Relaxed structures: Bi3Te2S

In Bi3Te2S, one Bi atom in 18 (next to 3 S) was replaced by Ni, Pt or Au. All runs used one cell of 36 atoms, in which the atoms and the lattice relaxed.

Ni substituting for Bi (next to 3 S) in Bi3Te2S (P-3m1), 1 in 18, spin-polarized, relaxed in r2SCAN+rVV10:
{"group": "P31m", "cell": {"a": 7.385, "c": 23.801}, "sites": [["Bi", "1a", 0, 0, 0.0937], ["Bi", "2b", "1/3", "2/3", 0.0993], ["Bi", "2b", "1/3", "2/3", 0.9009], ["Bi", "3c", 0, 0.3341, 0.4668], ["Bi", "3c", 0, 0.3399, 0.7296], ["Bi", "3c", 0, 0.6659, 0.2743], ["Bi", "3c", 0, 0.6681, 0.5405], ["Ni", "1a", 0, 0, 0.8985], ["S", "3c", 0, 0.2906, 0.9414], ["S", "3c", 0, 0.6589, 0.0452], ["Te", "1a", 0, 0, 0.3501], ["Te", "1a", 0, 0, 0.6536], ["Te", "2b", "1/3", "2/3", 0.3507], ["Te", "2b", "1/3", "2/3", 0.6516], ["Te", "3c", 0, 0.3291, 0.1876], ["Te", "3c", 0, 0.6776, 0.8143]]}

Ni substituting for Bi (next to 3 S) in Bi3Te2S (P-3m1), 1 in 18, spin-polarized, relaxed in rVV10:
{"group": "P31m", "cell": {"a": 7.524, "c": 23.81}, "sites": [["Bi", "1a", 0, 0, 0.0905], ["Bi", "2b", "1/3", "2/3", 0.0966], ["Bi", "2b", "1/3", "2/3", 0.9037], ["Bi", "3c", 0, 0.3348, 0.465], ["Bi", "3c", 0, 0.3411, 0.7302], ["Bi", "3c", 0, 0.6662, 0.2742], ["Bi", "3c", 0, 0.6689, 0.5418], ["Ni", "1a", 0, 0, 0.9017], ["S", "3c", 0, 0.2847, 0.9432], ["S", "3c", 0, 0.6578, 0.0416], ["Te", "1a", 0, 0, 0.3517], ["Te", "1a", 0, 0, 0.6527], ["Te", "2b", "1/3", "2/3", 0.3521], ["Te", "2b", "1/3", "2/3", 0.6506], ["Te", "3c", 0, 0.3285, 0.1864], ["Te", "3c", 0, 0.6788, 0.8167]]}

Pt substituting for Bi (next to 3 S) in Bi3Te2S (P-3m1), 1 in 18, relaxed in r2SCAN+rVV10:
{"group": "P31m", "cell": {"a": 7.432, "c": 23.515}, "sites": [["Bi", "1a", 0, 0, 0.0916], ["Bi", "2b", "1/3", "2/3", 0.099], ["Bi", "2b", "1/3", "2/3", 0.9042], ["Bi", "3c", 0, 0.3348, 0.467], ["Bi", "3c", 0, 0.3419, 0.7302], ["Bi", "3c", 0, 0.6652, 0.2742], ["Bi", "3c", 0, 0.6674, 0.5401], ["Pt", "1a", 0, 0, 0.8856], ["S", "3c", 0, 0.2807, 0.9405], ["S", "3c", 0, 0.6535, 0.0438], ["Te", "1a", 0, 0, 0.3495], ["Te", "1a", 0, 0, 0.658], ["Te", "2b", "1/3", "2/3", 0.3509], ["Te", "2b", "1/3", "2/3", 0.6515], ["Te", "3c", 0, 0.3259, 0.1862], ["Te", "3c", 0, 0.6904, 0.8194]]}

Pt substituting for Bi (next to 3 S) in Bi3Te2S (P-3m1), 1 in 18, relaxed in rVV10:
{"group": "P31m", "cell": {"a": 7.604, "c": 23.402}, "sites": [["Bi", "1a", 0, 0, 0.0892], ["Bi", "2b", "1/3", "2/3", 0.097], ["Bi", "2b", "1/3", "2/3", 0.9068], ["Bi", "3c", 0, 0.3352, 0.4656], ["Bi", "3c", 0, 0.3406, 0.7291], ["Bi", "3c", 0, 0.6653, 0.275], ["Bi", "3c", 0, 0.6679, 0.5405], ["Pt", "1a", 0, 0, 0.8881], ["S", "3c", 0, 0.2807, 0.9432], ["S", "3c", 0, 0.6527, 0.0411], ["Te", "1a", 0, 0, 0.3518], ["Te", "1a", 0, 0, 0.6551], ["Te", "2b", "1/3", "2/3", 0.3533], ["Te", "2b", "1/3", "2/3", 0.6495], ["Te", "3c", 0, 0.3253, 0.1858], ["Te", "3c", 0, 0.6907, 0.8205]]}

Au substituting for Bi (next to 3 S) in Bi3Te2S (P-3m1), 1 in 18, relaxed in r2SCAN+rVV10:
{"group": "P31m", "cell": {"a": 7.371, "c": 24.156}, "sites": [["Au", "1a", 0, 0, 0.9329], ["Bi", "1a", 0, 0, 0.0989], ["Bi", "2b", "1/3", "2/3", 0.1009], ["Bi", "2b", "1/3", "2/3", 0.8973], ["Bi", "3c", 0, 0.3328, 0.4667], ["Bi", "3c", 0, 0.3395, 0.7242], ["Bi", "3c", 0, 0.6665, 0.275], ["Bi", "3c", 0, 0.6697, 0.5421], ["S", "3c", 0, 0.3327, 0.9458], ["S", "3c", 0, 0.6651, 0.0489], ["Te", "1a", 0, 0, 0.3506], ["Te", "1a", 0, 0, 0.6442], ["Te", "2b", "1/3", "2/3", 0.3502], ["Te", "2b", "1/3", "2/3", 0.6447], ["Te", "3c", 0, 0.333, 0.1896], ["Te", "3c", 0, 0.6693, 0.8033]]}

Au substituting for Bi (next to 3 S) in Bi3Te2S (P-3m1), 1 in 18, relaxed in rVV10:
{"group": "P31m", "cell": {"a": 7.526, "c": 24.157}, "sites": [["Au", "1a", 0, 0, 0.9317], ["Bi", "1a", 0, 0, 0.0957], ["Bi", "2b", "1/3", "2/3", 0.0989], ["Bi", "2b", "1/3", "2/3", 0.8995], ["Bi", "3c", 0, 0.3328, 0.4644], ["Bi", "3c", 0, 0.3407, 0.725], ["Bi", "3c", 0, 0.6661, 0.2754], ["Bi", "3c", 0, 0.67, 0.5414], ["S", "3c", 0, 0.3319, 0.9485], ["S", "3c", 0, 0.6634, 0.0461], ["Te", "1a", 0, 0, 0.3524], ["Te", "1a", 0, 0, 0.6444], ["Te", "2b", "1/3", "2/3", 0.352], ["Te", "2b", "1/3", "2/3", 0.6442], ["Te", "3c", 0, 0.332, 0.189], ["Te", "3c", 0, 0.6704, 0.8055]]}
